Relaxed structures: Sn2GeSeTe2

In Sn2GeSeTe2, one Sn atom in 8 (3-fold site) was replaced by Cu, Tl or Bi. All runs used one cell of 24 atoms, in which the atoms and the lattice relaxed.

Cu substituting for Sn (3-fold site) in Sn2GeSeTe2 (P3m1), 1 in 8, relaxed in r2SCAN (VASP):
{"group": "P3m1", "cell": {"a": 8.434, "c": 11.344}, "sites": [["Cu", "1a", 0, 0, 0.2904], ["Ge", "1b", "1/3", "2/3", 0.4984], ["Ge", "3d", 0.3327, 0.1663, 0.4993], ["Se", "1c", "2/3", "1/3", 0.3249], ["Se", "3d", 0.1632, 0.3265, 0.3192], ["Sn", "1c", "2/3", "1/3", 0.8434], ["Sn", "3d", 0.0015, 0.5008, 0.1996], ["Sn", "3d", 0.1655, 0.3311, 0.8388], ["Te", "1a", 0, 0, 0.6288], ["Te", "1b", "1/3", "2/3", 0.9871], ["Te", "3d", 0.0008, 0.5004, 0.6291], ["Te", "3d", 0.3304, 0.1652, 0.9898]]}

Cu substituting for Sn (3-fold site) in Sn2GeSeTe2 (P3m1), 1 in 8, relaxed in PBEsol (VASP):
{"group": "P3m1", "cell": {"a": 8.389, "c": 10.789}, "sites": [["Cu", "1a", 0, 0, 0.3006], ["Ge", "1b", "1/3", "2/3", 0.494], ["Ge", "3d", 0.3314, 0.1657, 0.4887], ["Se", "1c", "2/3", "1/3", 0.3312], ["Se", "3d", 0.1634, 0.3268, 0.3266], ["Sn", "1c", "2/3", "1/3", 0.8423], ["Sn", "3d", 0.1654, 0.3308, 0.831], ["Sn", "3d", 0.5001, 0.0002, 0.1919], ["Te", "1a", 0, 0, 0.6311], ["Te", "1b", "1/3", "2/3", 0.9932], ["Te", "3d", 0.328, 0.164, 0.9981], ["Te", "3d", 0.5, 0, 0.633]]}

Tl substituting for Sn (3-fold site) in Sn2GeSeTe2 (P3m1), 1 in 8, relaxed in r2SCAN (VASP):
{"group": "P3m1", "cell": {"a": 8.574, "c": 11.247}, "sites": [["Ge", "1b", "1/3", "2/3", 0.4842], ["Ge", "3d", 0.3408, 0.1704, 0.5089], ["Se", "1c", "2/3", "1/3", 0.3323], ["Se", "3d", 0.1793, 0.3586, 0.3359], ["Sn", "1c", "2/3", "1/3", 0.8299], ["Sn", "3d", 0.0052, 0.5026, 0.2061], ["Sn", "3d", 0.1666, 0.3331, 0.8401], ["Te", "1a", 0, 0, 0.6347], ["Te", "1b", "1/3", "2/3", 0.9926], ["Te", "3d", 0.3358, 0.1679, 0.9851], ["Te", "3d", 0.5011, 0.0023, 0.6339], ["Tl", "1a", 0, 0, 0.1963]]}

Tl substituting for Sn (3-fold site) in Sn2GeSeTe2 (P3m1), 1 in 8, relaxed in PBEsol (VASP):
{"group": "P3m1", "cell": {"a": 8.483, "c": 10.787}, "sites": [["Ge", "1b", "1/3", "2/3", 0.4851], ["Ge", "3d", 0.3382, 0.1691, 0.4983], ["Se", "1c", "2/3", "1/3", 0.338], ["Se", "3d", 0.1759, 0.3518, 0.3421], ["Sn", "1c", "2/3", "1/3", 0.8279], ["Sn", "3d", 0.0029, 0.5015, 0.1996], ["Sn", "3d", 0.1661, 0.3323, 0.8351], ["Te", "1a", 0, 0, 0.6355], ["Te", "1b", "1/3", "2/3", 0.9988], ["Te", "3d", 0.3374, 0.1687, 0.9943], ["Te", "3d", 0.5005, 0.0011, 0.6371], ["Tl", "1a", 0, 0, 0.1953]]}

Bi substituting for Sn (3-fold site) in Sn2GeSeTe2 (P3m1), 1 in 8, relaxed in r2SCAN (VASP):
{"group": "P3m1", "cell": {"a": 8.623, "c": 11.151}, "sites": [["Bi", "1a", 0, 0, 0.2048], ["Ge", "1b", "1/3", "2/3", 0.5082], ["Ge", "3d", 0.3331, 0.1666, 0.5048], ["Se", "1c", "2/3", "1/3", 0.3254], ["Se", "3d", 0.1687, 0.3374, 0.3265], ["Sn", "1c", "2/3", "1/3", 0.8426], ["Sn", "3d", 0.1675, 0.335, 0.8421], ["Sn", "3d", 0.5015, 0.0029, 0.1996], ["Te", "1a", 0, 0, 0.631], ["Te", "1b", "1/3", "2/3", 0.9919], ["Te", "3d", 0.3309, 0.1655, 0.9934], ["Te", "3d", 0.5008, 0.0016, 0.6324]]}

Bi substituting for Sn (3-fold site) in Sn2GeSeTe2 (P3m1), 1 in 8, relaxed in PBEsol (VASP):
{"group": "P3m1", "cell": {"a": 8.542, "c": 10.623}, "sites": [["Bi", "1a", 0, 0, 0.1905], ["Ge", "1b", "1/3", "2/3", 0.4944], ["Ge", "3d", 0.3294, 0.1647, 0.4943], ["Se", "1c", "2/3", "1/3", 0.3394], ["Se", "3d", 0.167, 0.3341, 0.3397], ["Sn", "1c", "2/3", "1/3", 0.8239], ["Sn", "3d", 0.1685, 0.337, 0.835], ["Sn", "3d", 0.5019, 0.0039, 0.1978], ["Te", "1a", 0, 0, 0.6369], ["Te", "1b", "1/3", "2/3", 0.0022], ["Te", "3d", 0.0001, 0.5001, 0.6365], ["Te", "3d", 0.3356, 0.1678, 0.0009]]}
